Relaxed structures: GeSi3

One point defect at a time was put into GeSi3: Si vacancy (next to 4 Si); Si interstitial. The perfect cell has 32 atoms. Its lattice was held, and the atoms relaxed.

GeSi3 (P2/m), relaxed in PBE (GPAW):
{"group": "P2/m", "cell": {"a": 6.782, "b": 3.922, "c": 6.786, "beta": 109.44}, "sites": [["Ge", "2m", 0.3075, 0, 0.9358], ["Si", "2m", 0.1857, 0, 0.5576], ["Si", "2n", 0.1843, 0.5, 0.0658], ["Si", "2n", 0.3122, 0.5, 0.4376]]}

A neutral Si vacancy (next to 4 Si) in GeSi3 (P2/m), 32-atom cell, spin-polarized, relaxed in PBE (GPAW):
31
Lattice="0 -7.843 0 4.5265 3.9215 6.3966 -9.0459 0 6.3916" pbc="T T T"
Si 0.417 -5.882 1.245
Si 0.005 -1.961 1.189
Ge -1.032 -4.002 1.939
Ge -1.032 0.081 1.939
Si -4.543 -5.882 4.407
Ge -1.123 -3.922 4.415
Si -4.536 -1.961 4.404
Si 2.287 -1.961 4.426
Ge -1.123 0 4.415
Si 2.26 1.961 4.407
Si -2.293 -5.882 5.209
Si -5.652 -3.919 5.224
Si 1.176 -3.924 5.2
Si -2.3 -1.961 5.202
Si -5.652 -0.002 5.224
Si 1.176 0.003 5.2
Si -5.848 -3.992 7.605
Si 1.142 -3.898 7.594
Si -2.297 -1.961 7.565
Si 1.142 -0.024 7.594
Si -5.848 0.07 7.605
Si -2.231 1.961 7.569
Ge -3.495 -3.95 8.324
Ge -3.495 0.028 8.324
Si -6.795 -1.961 8.397
Si -0.028 -1.961 8.388
Si 0.041 1.961 8.387
Ge -3.399 -3.917 10.79
Ge -3.399 -0.004 10.79
Si -4.55 1.961 11.584
Si -4.502 -1.961 11.664

A neutral Si interstitial in GeSi3 (P2/m), 32-atom cell, relaxed in PBE (GPAW):
33
Lattice="0 -7.843 0 4.5265 3.9215 6.3966 -9.0459 0 6.3916" pbc="T T T"
Si 0.01 -5.864 1.19
Si 0.01 -1.979 1.19
Ge -1.164 -3.922 1.974
Ge -1.097 0 1.98
Si -4.594 -5.882 4.444
Ge -1.175 -3.922 4.437
Si -4.594 -1.961 4.444
Si 2.2 -1.966 4.433
Ge -1.149 0 4.44
Si 2.2 1.966 4.433
Si -2.341 -5.895 5.223
Si 1.112 -3.922 5.248
Si -2.341 -1.948 5.223
Si -5.764 0 5.193
Si 1.125 0 5.236
Si -5.685 -3.922 5.279
Ge -3.543 0 6.915
Si -5.713 -3.922 7.625
Si 1.149 -3.922 7.621
Si -2.158 -2.074 7.591
Si -5.867 0 7.581
Si 1.076 0 7.604
Si -2.158 2.074 7.591
Si -6.827 -5.858 8.434
Ge -3.463 -3.922 8.411
Si -6.827 -1.985 8.434
Si 0.046 -1.971 8.448
Si 0.046 1.971 8.448
Si -2.028 0 8.951
Ge -3.491 -3.922 10.83
Ge -3.462 0 10.872
Si -4.618 -1.963 11.624
Si -4.618 1.963 11.624
